Relaxed structures: NbCrN

In NbCrN, one Nb atom in 8 was replaced by Sb, Ta or W. All runs used one cell of 24 atoms, in which the atoms and the lattice relaxed.

NbCrN (P4/nmm), relaxed in r2SCAN-L (VASP):
{"group": "P4/nmm", "origin": 2, "cell": {"a": 3.011, "c": 7.374}, "sites": [["Cr", "2c", 0.25, 0.25, 0.0847], ["N", "2c", 0.25, 0.25, 0.363], ["Nb", "2c", 0.25, 0.25, 0.6788]]}

Sb substituting for Nb in NbCrN (P4/nmm), 1 in 8, relaxed in r2SCAN (VASP):
{"group": "I4mm", "cell": {"a": 6.064, "c": 14.788}, "sites": [["Cr", "2a", 0, 0, 0.0382], ["Cr", "2a", 0, 0, 0.5449], ["Cr", "4b", 0, 0.5, 0.0422], ["Cr", "8c", 0.2409, 0.2409, 0.9586], ["N", "2a", 0, 0, 0.1748], ["N", "2a", 0, 0, 0.6801], ["N", "4b", 0, 0.5, 0.1801], ["N", "8c", 0.2438, 0.2438, 0.8155], ["Nb", "2a", 0, 0, 0.8389], ["Nb", "4b", 0, 0.5, 0.3364], ["Nb", "8c", 0.2489, 0.2489, 0.1616], ["Sb", "2a", 0, 0, 0.3628]]}

Sb substituting for Nb in NbCrN (P4/nmm), 1 in 8, relaxed in PBEsol (VASP):
{"group": "I4mm", "cell": {"a": 6.048, "c": 14.607}, "sites": [["Cr", "2a", 0, 0, 0.0392], ["Cr", "2a", 0, 0, 0.5453], ["Cr", "4b", 0, 0.5, 0.0424], ["Cr", "8c", 0.2404, 0.2404, 0.9579], ["N", "2a", 0, 0, 0.1757], ["N", "2a", 0, 0, 0.6796], ["N", "4b", 0, 0.5, 0.1791], ["N", "8c", 0.2448, 0.2448, 0.8162], ["Nb", "2a", 0, 0, 0.8366], ["Nb", "4b", 0, 0.5, 0.3341], ["Nb", "8c", 0.249, 0.249, 0.1634], ["Sb", "2a", 0, 0, 0.3627]]}

Sb substituting for Nb in NbCrN (P4/nmm), 1 in 8, relaxed in r2SCAN-L (VASP):
{"group": "I4mm", "cell": {"a": 6.081, "c": 14.817}, "sites": [["Cr", "2a", 0, 0, 0.0382], ["Cr", "2a", 0, 0, 0.5451], ["Cr", "4b", 0, 0.5, 0.0423], ["Cr", "8c", 0.2409, 0.2409, 0.9586], ["N", "2a", 0, 0, 0.1738], ["N", "2a", 0, 0, 0.6802], ["N", "4b", 0, 0.5, 0.18], ["N", "8c", 0.2424, 0.2424, 0.8153], ["Nb", "2a", 0, 0, 0.8393], ["Nb", "4b", 0, 0.5, 0.3362], ["Nb", "8c", 0.249, 0.249, 0.1617], ["Sb", "2a", 0, 0, 0.3639]]}

Ta substituting for Nb in NbCrN (P4/nmm), 1 in 8, relaxed in r2SCAN (VASP):
{"group": "I4mm", "cell": {"a": 6.007, "c": 14.737}, "sites": [["Cr", "2a", 0, 0, 0.0426], ["Cr", "2a", 0, 0, 0.542], ["Cr", "4b", 0, 0.5, 0.0424], ["Cr", "8c", 0.2494, 0.2494, 0.9578], ["N", "2a", 0, 0, 0.1826], ["N", "2a", 0, 0, 0.6812], ["N", "4b", 0, 0.5, 0.1814], ["N", "8c", 0.2485, 0.2485, 0.3183], ["Nb", "2a", 0, 0, 0.8389], ["Nb", "4b", 0, 0.5, 0.3397], ["Nb", "8c", 0.25, 0.25, 0.6603], ["Ta", "2a", 0, 0, 0.34]]}

Ta substituting for Nb in NbCrN (P4/nmm), 1 in 8, relaxed in PBEsol (VASP):
{"group": "I4mm", "cell": {"a": 5.991, "c": 14.556}, "sites": [["Cr", "2a", 0, 0, 0.0432], ["Cr", "2a", 0, 0, 0.5425], ["Cr", "4b", 0, 0.5, 0.043], ["Cr", "8c", 0.2494, 0.2494, 0.9572], ["N", "2a", 0, 0, 0.1818], ["N", "2a", 0, 0, 0.6801], ["N", "4b", 0, 0.5, 0.1807], ["N", "8c", 0.2489, 0.2489, 0.3192], ["Nb", "2a", 0, 0, 0.8369], ["Nb", "4b", 0, 0.5, 0.3376], ["Nb", "8c", 0.2499, 0.2499, 0.6624], ["Ta", "2a", 0, 0, 0.3381]]}

Ta substituting for Nb in NbCrN (P4/nmm), 1 in 8, relaxed in r2SCAN-L (VASP):
{"group": "I4mm", "cell": {"a": 6.02, "c": 14.752}, "sites": [["Cr", "2a", 0, 0, 0.0426], ["Cr", "2a", 0, 0, 0.5421], ["Cr", "4b", 0, 0.5, 0.0424], ["Cr", "8c", 0.2494, 0.2494, 0.9577], ["N", "2a", 0, 0, 0.1827], ["N", "2a", 0, 0, 0.6812], ["N", "4b", 0, 0.5, 0.1816], ["N", "8c", 0.2484, 0.2484, 0.3182], ["Nb", "2a", 0, 0, 0.8388], ["Nb", "4b", 0, 0.5, 0.3397], ["Nb", "8c", 0.25, 0.25, 0.6604], ["Ta", "2a", 0, 0, 0.34]]}

W substituting for Nb in NbCrN (P4/nmm), 1 in 8, relaxed in r2SCAN (VASP):
{"group": "I4mm", "cell": {"a": 5.997, "c": 14.707}, "sites": [["Cr", "2a", 0, 0, 0.043], ["Cr", "2a", 0, 0, 0.5423], ["Cr", "4b", 0, 0.5, 0.042], ["Cr", "8c", 0.2486, 0.2486, 0.457], ["N", "2a", 0, 0, 0.1843], ["N", "2a", 0, 0, 0.6818], ["N", "4b", 0, 0.5, 0.1813], ["N", "8c", 0.2469, 0.2469, 0.3184], ["Nb", "2a", 0, 0, 0.8397], ["Nb", "4b", 0, 0.5, 0.3388], ["Nb", "8c", 0.2497, 0.2497, 0.1603], ["W", "2a", 0, 0, 0.342]]}

W substituting for Nb in NbCrN (P4/nmm), 1 in 8, relaxed in PBEsol (VASP):
{"group": "I4mm", "cell": {"a": 5.981, "c": 14.525}, "sites": [["Cr", "2a", 0, 0, 0.0437], ["Cr", "2a", 0, 0, 0.5429], ["Cr", "4b", 0, 0.5, 0.0426], ["Cr", "8c", 0.2487, 0.2487, 0.4565], ["N", "2a", 0, 0, 0.1837], ["N", "2a", 0, 0, 0.6807], ["N", "4b", 0, 0.5, 0.1803], ["N", "8c", 0.247, 0.247, 0.3193], ["Nb", "2a", 0, 0, 0.8373], ["Nb", "4b", 0, 0.5, 0.3367], ["Nb", "8c", 0.2496, 0.2496, 0.1623], ["W", "2a", 0, 0, 0.3402]]}

W substituting for Nb in NbCrN (P4/nmm), 1 in 8, relaxed in r2SCAN-L (VASP):
{"group": "I4mm", "cell": {"a": 6.01, "c": 14.724}, "sites": [["Cr", "2a", 0, 0, 0.043], ["Cr", "2a", 0, 0, 0.5423], ["Cr", "4b", 0, 0.5, 0.0421], ["Cr", "8c", 0.2486, 0.2486, 0.457], ["N", "2a", 0, 0, 0.1844], ["N", "2a", 0, 0, 0.6819], ["N", "4b", 0, 0.5, 0.1814], ["N", "8c", 0.247, 0.247, 0.3183], ["Nb", "2a", 0, 0, 0.8396], ["Nb", "4b", 0, 0.5, 0.3388], ["Nb", "8c", 0.2497, 0.2497, 0.1603], ["W", "2a", 0, 0, 0.3419]]}
